Relaxed structures: TiV2Mn

In TiV2Mn, a fraction x of the Ti atoms was replaced by Zr. Every composition used one cell of 12 atoms with 3 of these sites, and the atoms and the lattice relaxed.

TiV2Mn (Immm), relaxed in r2SCAN (our DFT code):
{"group": "Immm", "cell": {"a": 2.944, "b": 4.156, "c": 8.615}, "sites": [["Mn", "2c", 0, 0, 0.5], ["Ti", "2a", 0, 0, 0], ["V", "4j", 0, 0.5, 0.2322]]}

TiV2Mn (Immm), relaxed in mBEEF (VASP):
{"group": "Immm", "cell": {"a": 2.952, "b": 4.121, "c": 8.669}, "sites": [["Mn", "2c", 0, 0, 0.5], ["Ti", "2a", 0, 0, 0], ["V", "4j", 0, 0.5, 0.2308]]}

TiV2Mn (Immm), relaxed in HSE06 (our DFT code):
{"group": "Immm", "cell": {"a": 2.943, "b": 4.037, "c": 8.772}, "sites": [["Mn", "2c", 0, 0, 0.5], ["Ti", "2a", 0, 0, 0], ["V", "4j", 0, 0.5, 0.2314]]}

TiV2Mn (Immm), relaxed in vdW-DF (SIESTA):
{"group": "Immm", "cell": {"a": 2.997, "b": 4.217, "c": 8.771}, "sites": [["Mn", "2c", 0, 0, 0.5], ["Ti", "2a", 0, 0, 0], ["V", "4j", 0, 0.5, 0.2334]]}

ZrTi2V6Mn3 (Immm), relaxed in PBEsol (our DFT code):
{"group": "Immm", "cell": {"a": 4.168, "b": 8.657, "c": 8.857}, "sites": [["Mn", "2d", 0, 0.5, 0], ["Mn", "4j", 0, 0.5, 0.3266], ["Ti", "4i", 0, 0, 0.3369], ["V", "4h", 0, 0.2597, 0.5], ["V", "8l", 0, 0.2701, 0.1687], ["Zr", "2a", 0, 0, 0]]}

ZrTi2V6Mn3 (Immm), relaxed in mBEEF (VASP):
{"group": "Immm", "cell": {"a": 4.167, "b": 8.748, "c": 8.937}, "sites": [["Mn", "2d", 0, 0.5, 0], ["Mn", "4j", 0, 0.5, 0.3262], ["Ti", "4i", 0, 0, 0.3365], ["V", "4h", 0, 0.2614, 0.5], ["V", "8l", 0, 0.2718, 0.1678], ["Zr", "2a", 0, 0, 0]]}

ZrTi2V6Mn3 (Immm), relaxed in HSE06 (our DFT code):
{"group": "Immm", "cell": {"a": 4.083, "b": 8.899, "c": 8.934}, "sites": [["Mn", "2d", 0, 0.5, 0], ["Mn", "4j", 0, 0.5, 0.3257], ["Ti", "4i", 0, 0, 0.3374], ["V", "4h", 0, 0.2615, 0.5], ["V", "8l", 0, 0.2727, 0.1692], ["Zr", "2a", 0, 0, 0]]}

ZrTi2V6Mn3 (Immm), relaxed in vdW-DF (SIESTA):
{"group": "Immm", "cell": {"a": 4.266, "b": 8.896, "c": 9.087}, "sites": [["Mn", "2d", 0, 0.5, 0], ["Mn", "4j", 0, 0.5, 0.3261], ["Ti", "4i", 0, 0, 0.3372], ["V", "4h", 0, 0.2601, 0.5], ["V", "8l", 0, 0.2711, 0.169], ["Zr", "2a", 0, 0, 0]]}

Zr2TiV6Mn3 (Immm), relaxed in r2SCAN (our DFT code):
{"group": "Immm", "cell": {"a": 4.275, "b": 8.842, "c": 9.007}, "sites": [["Mn", "2b", 0, 0.5, 0.5], ["Mn", "4j", 0, 0.5, 0.1599], ["Ti", "2c", 0, 0, 0.5], ["V", "4g", 0, 0.2774, 0], ["V", "8l", 0, 0.266, 0.3367], ["Zr", "4i", 0, 0, 0.17]]}

Zr2TiV6Mn3 (Immm), relaxed in PBEsol (our DFT code):
{"group": "Immm", "cell": {"a": 4.238, "b": 8.741, "c": 8.938}, "sites": [["Mn", "2b", 0, 0.5, 0.5], ["Mn", "4j", 0, 0.5, 0.16], ["Ti", "2c", 0, 0, 0.5], ["V", "4g", 0, 0.2747, 0], ["V", "8l", 0, 0.2645, 0.3361], ["Zr", "4i", 0, 0, 0.1699]]}

Zr2TiV6Mn3 (Immm), relaxed in HSE06 (our DFT code):
{"group": "Immm", "cell": {"a": 4.141, "b": 9.004, "c": 9.038}, "sites": [["Mn", "2b", 0, 0.5, 0.5], ["Mn", "4j", 0, 0.5, 0.1588], ["Ti", "2c", 0, 0, 0.5], ["V", "4g", 0, 0.2775, 0], ["V", "8l", 0, 0.2657, 0.3371], ["Zr", "4i", 0, 0, 0.1705]]}

ZrV2Mn (Immm), relaxed in r2SCAN (our DFT code):
{"group": "Immm", "cell": {"a": 3.027, "b": 4.357, "c": 8.916}, "sites": [["Mn", "2c", 0, 0, 0.5], ["V", "4j", 0, 0.5, 0.2284], ["Zr", "2a", 0, 0, 0]]}

ZrV2Mn (Immm), relaxed in PBEsol (our DFT code):
{"group": "Immm", "cell": {"a": 3.002, "b": 4.326, "c": 8.798}, "sites": [["Mn", "2c", 0, 0, 0.5], ["V", "4j", 0, 0.5, 0.2302], ["Zr", "2a", 0, 0, 0]]}

ZrV2Mn (Immm), relaxed in mBEEF (VASP):
{"group": "Immm", "cell": {"a": 3.043, "b": 4.262, "c": 8.948}, "sites": [["Mn", "2c", 0, 0, 0.5], ["V", "4j", 0, 0.5, 0.2296], ["Zr", "2a", 0, 0, 0]]}

ZrV2Mn (Immm), relaxed in HSE06 (our DFT code):
{"group": "Immm", "cell": {"a": 3.043, "b": 4.205, "c": 9.09}, "sites": [["Mn", "2c", 0, 0, 0.5], ["V", "4j", 0, 0.5, 0.2298], ["Zr", "2a", 0, 0, 0]]}
